Relaxed structures: RuCoSi4

In RuCoSi4, every Ru atom was replaced by Ni or W. Each began in the structure of RuCoSi4, and the atoms and the lattice relaxed within its symmetry.

WCoSi4 (P4/mmm), relaxed in PBEsol (VASP):
{"group": "P4/mmm", "cell": {"a": 3.523, "c": 6.716}, "sites": [["Co", "1a", 0, 0, 0], ["Si", "4i", 0, 0.5, 0.2169], ["W", "1d", 0.5, 0.5, 0.5]]}
